Relaxed structures: In7AlN8

In In7AlN8, every In atom was replaced by Sc, Ga or Y. Each began in the structure of In7AlN8, and the atoms and the lattice relaxed within its symmetry.

Sc7AlN8 (Fmm2), relaxed in PBEsol:
{"group": "Fmm2", "cell": {"a": 7.288, "b": 8.863, "c": 12.623}, "sites": [["Al", "4a", 0, 0, 0.6357], ["N", "4a", 0, 0, 0.3033], ["N", "4a", 0, 0, 0.7941], ["N", "8b", 0.25, 0.25, 0.3868], ["N", "8c", 0, 0.2491, 0.1363], ["N", "8d", 0.2358, 0, 0.5579], ["Sc", "4a", 0, 0, 0.1376], ["Sc", "8b", 0.25, 0.25, 0.0553], ["Sc", "8c", 0, 0.2462, 0.8011], ["Sc", "8d", 0.2467, 0, 0.3869]]}

Ga7AlN8 (Cm), relaxed in r2SCAN:
{"group": "Cm", "cell": {"a": 10.323, "b": 6.346, "c": 7.539, "beta": 133.2}, "sites": [["Al", "2a", 0.1662, 0, 0.833], ["Ga", "2a", 0.0812, 0.5, 0.1662], ["Ga", "2a", 0.0829, 0, 0.1654], ["Ga", "2a", 0.1658, 0.5, 0.8331], ["Ga", "4b", 0.3329, 0.2506, 0.6675], ["Ga", "4b", 0.4162, 0.2502, 0.3336], ["N", "2a", 0.3885, 0, 0.1599], ["N", "2a", 0.3946, 0.5, 0.1662], ["N", "2a", 0.4774, 0, 0.8334], ["N", "2a", 0.4818, 0.5, 0.8327], ["N", "4b", 0.1447, 0.2451, 0.6703], ["N", "4b", 0.2271, 0.2505, 0.3336]]}

Ga7AlN8 (Cm), relaxed in PBEsol:
{"group": "Cm", "cell": {"a": 10.329, "b": 6.346, "c": 7.541, "beta": 133.21}, "sites": [["Al", "2a", 0.1662, 0, 0.833], ["Ga", "2a", 0.0812, 0.5, 0.1663], ["Ga", "2a", 0.0829, 0, 0.1654], ["Ga", "2a", 0.1657, 0.5, 0.8331], ["Ga", "4b", 0.3328, 0.2506, 0.6674], ["Ga", "4b", 0.4161, 0.2501, 0.3337], ["N", "2a", 0.3889, 0, 0.1603], ["N", "2a", 0.3946, 0.5, 0.1662], ["N", "2a", 0.4774, 0, 0.8333], ["N", "2a", 0.4816, 0.5, 0.8327], ["N", "4b", 0.1447, 0.2455, 0.6701], ["N", "4b", 0.2271, 0.2504, 0.3336]]}

Y7AlN8 (Cm), relaxed in PBEsol:
{"group": "Cm", "cell": {"a": 9.817, "b": 7.783, "c": 8.307, "beta": 126.13}, "sites": [["Al", "2a", 0.1615, 0, 0.8279], ["N", "2a", 0.3439, 0, 0.1317], ["N", "2a", 0.3722, 0.5, 0.1685], ["N", "2a", 0.4546, 0.5, 0.8304], ["N", "2a", 0.4779, 0, 0.8326], ["N", "4b", 0.1239, 0.2203, 0.6837], ["N", "4b", 0.1994, 0.2522, 0.3341], ["Y", "2a", 0.0938, 0.5, 0.1533], ["Y", "2a", 0.1159, 0, 0.1645], ["Y", "2a", 0.2026, 0.5, 0.8365], ["Y", "4b", 0.3625, 0.2424, 0.674], ["Y", "4b", 0.443, 0.257, 0.3354]]}

Sc7AlN8 (Cm), held on the lattice of In7AlN8, relaxed in r2SCAN:
{"group": "Cm", "cell": {"a": 11.27, "b": 6.975, "c": 8.253, "beta": 132.91}, "sites": [["Al", "2a", 0.1647, 0, 0.8323], ["N", "2a", 0.3748, 0, 0.1486], ["N", "2a", 0.3956, 0.5, 0.1658], ["N", "2a", 0.4795, 0, 0.8347], ["N", "2a", 0.4854, 0.5, 0.8308], ["N", "4b", 0.1441, 0.2363, 0.6766], ["N", "4b", 0.2239, 0.2533, 0.3333], ["Sc", "2a", 0.0771, 0.5, 0.162], ["Sc", "2a", 0.0887, 0, 0.1642], ["Sc", "2a", 0.1693, 0.5, 0.8364], ["Sc", "4b", 0.3376, 0.2487, 0.6695], ["Sc", "4b", 0.417, 0.2539, 0.3332]]}

Sc7AlN8 (Cm), held on the lattice of In7AlN8, relaxed in PBEsol:
{"group": "Cm", "cell": {"a": 11.257, "b": 6.958, "c": 8.238, "beta": 132.94}, "sites": [["Al", "2a", 0.165, 0, 0.8324], ["N", "2a", 0.3762, 0, 0.1502], ["N", "2a", 0.3955, 0.5, 0.1659], ["N", "2a", 0.4794, 0, 0.8347], ["N", "2a", 0.4845, 0.5, 0.831], ["N", "4b", 0.1439, 0.2375, 0.6757], ["N", "4b", 0.2241, 0.2531, 0.3333], ["Sc", "2a", 0.0776, 0.5, 0.1623], ["Sc", "2a", 0.0882, 0, 0.1644], ["Sc", "2a", 0.1692, 0.5, 0.8363], ["Sc", "4b", 0.3374, 0.2488, 0.6693], ["Sc", "4b", 0.4169, 0.2536, 0.3332]]}
